Relaxed structures: Pd2AgCu

In Pd2AgCu, every Cu atom was replaced by Li, Ru or Au. Each began in the structure of Pd2AgCu, and the atoms and the lattice relaxed within its symmetry.

Pd2AgLi (Fm-3m), held on the lattice of Pd2AgCu, relaxed in PBEsol (VASP):
{"group": "Fm-3m", "cell": {"a": 6.13}, "sites": [["Ag", "4b", 0, 0, 0.5], ["Li", "4a", 0, 0, 0], ["Pd", "8c", 0.25, 0.25, 0.25]]}
